Relaxed structures: La3Si2

Hydrostatic pressure was applied to La3Si2. The atoms and the lattice relaxed at each pressure.

La3Si2 (P4/mbm), relaxed in LDA (Quantum ESPRESSO):
{"group": "P4/mbm", "cell": {"a": 7.77, "c": 4.331}, "sites": [["La", "2a", 0, 0, 0], ["La", "4h", 0.177, 0.323, 0.5], ["Si", "4g", 0.1093, 0.6093, 0]]}

La3Si2 (P4/mbm), relaxed in r2SCAN+D4 (VASP):
{"group": "P4/mbm", "cell": {"a": 7.913, "c": 4.463}, "sites": [["La", "2a", 0, 0, 0], ["La", "4h", 0.1768, 0.3232, 0.5], ["Si", "4g", 0.1083, 0.6083, 0]]}

La3Si2 (P4/mbm), relaxed in RPBE (SIESTA):
{"group": "P4/mbm", "cell": {"a": 8.016, "c": 4.496}, "sites": [["La", "2a", 0, 0, 0], ["La", "4h", 0.1761, 0.3239, 0.5], ["Si", "4g", 0.1093, 0.6093, 0]]}

La3Si2 (P4/mbm), at 1 GPa, relaxed in LDA (Quantum ESPRESSO):
{"group": "P4/mbm", "cell": {"a": 7.735, "c": 4.307}, "sites": [["La", "2a", 0, 0, 0], ["La", "4h", 0.1772, 0.3228, 0.5], ["Si", "4g", 0.1094, 0.6094, 0]]}

La3Si2 (P4/mbm), at 1 GPa, relaxed in RPBE (SIESTA):
{"group": "P4/mbm", "cell": {"a": 7.979, "c": 4.463}, "sites": [["La", "2a", 0, 0, 0], ["La", "4h", 0.1763, 0.3237, 0.5], ["Si", "4g", 0.1093, 0.6093, 0]]}

La3Si2 (P4/mbm), at 2 GPa, relaxed in LDA (Quantum ESPRESSO):
{"group": "P4/mbm", "cell": {"a": 7.704, "c": 4.283}, "sites": [["La", "2a", 0, 0, 0], ["La", "4h", 0.1774, 0.3226, 0.5], ["Si", "4g", 0.1095, 0.6095, 0]]}

La3Si2 (P4/mbm), at 2 GPa, relaxed in RPBE (SIESTA):
{"group": "P4/mbm", "cell": {"a": 7.935, "c": 4.431}, "sites": [["La", "2a", 0, 0, 0], ["La", "4h", 0.1767, 0.3233, 0.5], ["Si", "4g", 0.1094, 0.6094, 0]]}

La3Si2 (P4/mbm), at 3 GPa, relaxed in LDA (Quantum ESPRESSO):
{"group": "P4/mbm", "cell": {"a": 7.671, "c": 4.261}, "sites": [["La", "2a", 0, 0, 0], ["La", "4h", 0.1776, 0.3224, 0.5], ["Si", "4g", 0.1096, 0.6096, 0]]}

La3Si2 (P4/mbm), at 3 GPa, relaxed in RPBE (SIESTA):
{"group": "P4/mbm", "cell": {"a": 7.896, "c": 4.4}, "sites": [["La", "2a", 0, 0, 0], ["La", "4h", 0.1768, 0.3232, 0.5], ["Si", "4g", 0.1095, 0.6095, 0]]}

La3Si2 (P4/mbm), at 4 GPa, relaxed in LDA (Quantum ESPRESSO):
{"group": "P4/mbm", "cell": {"a": 7.642, "c": 4.241}, "sites": [["La", "2a", 0, 0, 0], ["La", "4h", 0.1777, 0.3223, 0.5], ["Si", "4g", 0.1097, 0.6097, 0]]}

La3Si2 (P4/mbm), at 4 GPa, relaxed in r2SCAN+D4 (VASP):
{"group": "P4/mbm", "cell": {"a": 7.772, "c": 4.355}, "sites": [["La", "2a", 0, 0, 0], ["La", "4h", 0.1775, 0.3225, 0.5], ["Si", "4g", 0.1088, 0.6088, 0]]}

La3Si2 (P4/mbm), at 4 GPa, relaxed in RPBE (SIESTA):
{"group": "P4/mbm", "cell": {"a": 7.862, "c": 4.376}, "sites": [["La", "2a", 0, 0, 0], ["La", "4h", 0.1768, 0.3232, 0.5], ["Si", "4g", 0.1097, 0.6097, 0]]}
